Magnetic moments of Zn4BiVO8 (C2/m)

The starting structure is that of Co4CrSbO8 (C2/m), with Cr replaced by V, Co replaced by Zn, and Sb replaced by Bi.

Method
VASP relaxed the atoms and the lattice in PBE+U, with PBE PAW potentials (O, V_pv, Zn, Bi), a 520 eV cutoff, Gaussian smearing of 0.05 eV, U = 3.25 eV on V d and 5×5×5 k-points along the computed cell's own vectors. r2SCAN was run once at that geometry, with no U, from the same starting spins. The spins are collinear and spin–orbit coupling is left out, so no moment has an orbital part. An atom's moment is the part within a sphere round it, so the atoms' moments needn't add up to the cell's. In a test, such moments on V to Ni lay typically 0.2 to 0.4 μB from measured ordered moments. In a test, a search of spin orders like the one below ended with antiparallel spins for three in four known antiferromagnets, and with parallel ones for seven in eight ferromagnets.

Computing times, on virtual CPUs of a shared server
Method | k-points | Work | Runs | Total CPU time
PBE+U (VASP) | 5×5×5 | 1 cell of 14 atoms, relaxed | 8 | 6 h
r2SCAN (VASP) | 5×5×5 | 1 cell of 14 atoms, fixed geometry | 1 | 28 min
A total includes any relaxation, mostly from another method's geometry, and further runs for band edges, spin states, other properties or references, whose cells and meshes can differ.

In a metal, r2SCAN tends to overstate moments. The PBE+U formation energy is against the pure elements, each relaxed by the same method but with no U on V. It includes the fitted corrections of Wang et al. (2021) that the Materials Project uses: −0.687 eV for each O and −1.700 eV for each V. In a test on known compounds, such values lay typically 0.05 eV per atom from measured enthalpies, and over 0.18 in one case of ten. It doesn't show whether the crystal is stable against other compounds.

Structure
The crystal is monoclinic, C2/m (No. 12), with a = 10.832 Å, b = 6.127 Å, c = 6.380 Å, β = 126.0°. These and the sites are of the conventional cell, and the computed one has 14 atoms.

Element | Site | Position | Spin moment in PBE+U (μB) | Spin moment in r2SCAN (μB)
O | 4i | 0.2185, 0, 0.7252 | −0.04 | −0.04
O | 4i | 0.2524, 0, 0.2891 | −0.08 | −0.10
O | 8j | 0.0026, 0.2337, 0.2749 | −0.06 | −0.09
V | 2c | 0, 0, 1/2 | 0.96 | 0.82
Zn | 4i | 0.3649, 0, 0.1290 | 0.00 | 0.00
Zn | 4f | 1/4, 1/4, 1/2 | 0.00 | 0.00
Bi | 2a | 0, 0, 0 | −0.07 | −0.07

Results
Property | Method and value
Net spin moment of the 14-atom cell | PBE+U gives 0.37 μB, r2SCAN gives 0.09 μB
Formation energy | PBE+U gives −1.794 eV/atom
Volume | PBE+U gives 12.23 Å³ per atom

In PBE+U the state given has parallel spins, and no gap or one of under 0.1 eV. Its spins started with sizes of 3 μB on V. The crystal was first relaxed from a start with parallel spins, and two other patterns of signs were then tried at that geometry. The first state is the one given. The nearest other had antiparallel spins that cancel, and lay 2 meV per atom of V above it. So small a difference leaves the true order open. The relaxation kept the symmetry of the atoms and their starting spins. Any distortions of under 0.02 Å were then averaged out.